Crystal record: GeSi2C2 (R3m)

The starting structure is that of C (Fd-3m), with 2/5 of the C replaced by Si and 1/5 of the C replaced by Ge in one ordered arrangement.

The geometry is from rVV10 (our DFT code, 420 eV cutoff) under symmetry constraints.

Computing times, on virtual CPUs of a shared Intel Xeon (Granite Rapids) server
Method | k-points | One run
rVV10 (our DFT code) | 11×11×11 | 3.3 min on 1 CPU
r2SCAN+rVV10 (our DFT code) | 11×11×11 | 4.6 min on 1 CPU
One run is the wall time to compute the 10-atom cell from scratch, at fixed geometry with those k-points, plus any analysis of its bands, orbitals and charges, which differs between methods.

A machine-learned potential finds that this structure, once disturbed, distorts and gains at least 10 meV per atom. The density of states is a broadened average over interpolated bands, and can be 20% or more from the value at the Fermi level itself. The formation energy's elemental references include diamond-cubic C. The geometry comes from the rVV10 functional, which tends to make lattice constants too large, by up to about 3%.

The crystal is trigonal, R3m (No. 160, hexagonal axes), with a = 3.089 Å, c = 49.625 Å. Its sites are C 3a (0, 0, 0.9765), 3a (0, 0, 0.8188), 3a (0, 0, 0.5593), 3a (0, 0, 0.9444); Si 3a (0, 0, 0.3246), 3a (0, 0, 0.1643), 3a (0, 0, 0.2127), 3a (0, 0, 0.5974); Ge 3a (0, 0, 0.3751), 3a (0, 0, 0.7771).

Method | Formation energy (eV/atom) | Volume per atom (Å³) | Density of states at E_F (states/eV per atom)
rVV10 | 0.081 | 13.67 | 0.19

It has no band gap in rVV10, and the states at the Fermi level are mainly Ge p and C p. Local-orbital LDA in the program CP2K disagrees on the volume per atom, giving 12.56 Å³.

In rVV10 it is unstable against its elements.